Li2MgCdAs2 (P-4m2)

Li2MgCdAs2 was modelled from Li2MgCdP2 (P-4m2) by replacing P by As.

The geometry is from r2SCAN (VASP, 520 eV cutoff) under symmetry constraints. Single-point runs followed with the hybrid HSE06 (VASP).

Computing times, on virtual CPUs of a shared AMD EPYC server
Method | k-points | One run
r2SCAN (VASP) | 6×6×4 | 2.2 min on 1 CPU
TASK (VASP) | 6×6×4 | 9.6 min on 1 CPU
revTPSS (VASP) | 6×6×4 | 4.4 min on 1 CPU
revPBE0 (VASP) | 3×3×2 | 1.7 min on 1 CPU
HSE06 (VASP) | 3×3×2 | 2 min on 1 CPU
One run is the wall time to compute the 6-atom cell from scratch, at fixed geometry with those k-points, plus any analysis of its bands, orbitals and charges, which differs between methods.

For the thermal conductivity, force constants were fitted to randomly displaced supercells, with k-meshes of their own, for the phonons' Boltzmann equation with three-phonon, four-phonon and isotope scattering. The crystal is perfect, ordered and at its 0 K volume, and conduction and scattering by electrons are left out. With r2SCAN or PBEsol, half of about 90 measured crystals came within a fifth and nine in ten within a factor of 2, not counting the softest and most anharmonic, for which no value is given. Where no program gave Born charges under r2SCAN, PBEsol's were used, which in eleven tests changed a value by up to 4%. A random alloy can conduct several times less than an ordered one, and tens of times less if its masses differ widely. A learned potential lacks long-range dipole forces, and is typically 10 to 25% from DFT.

{"space_group": "P-4m2 (No. 115)", "abc_angstrom": [4.399, 4.399, 6.205], "angles": [90, 90, 90], "sites": [["Li", "1a", 0, 0, 0], ["Li", "1c", 0.5, 0.5, 0.5], ["Mg", "1b", 0.5, 0.5, 0], ["As", "2g", 0, 0.5, 0.2411], ["Cd", "1d", 0, 0, 0.5]]}

At 0 K, PBEsol in the program VASP finds no imaginary vibration at the zone centre.

Property | r2SCAN | HSE06
Band gap (eV) | 1.35 | 1.62
Formation energy (eV/atom) | −0.755 | n/a
Volume per atom (Å³) | 20.02 | n/a
Mean lattice thermal conductivity at 300 K (W/(m K)) | 3.92 | n/a

In r2SCAN the gap is direct; the valence edge is mainly As p; the conduction edge is mainly As s and Cd s. LDA in the program Quantum ESPRESSO disagrees on the band gap, giving 0.62 eV. revPBE0 typically makes a semiconductor's gap 0.6 eV too wide. The hybrid revPBE0 in the program VASP disagrees on the band gap, giving 2.34 eV.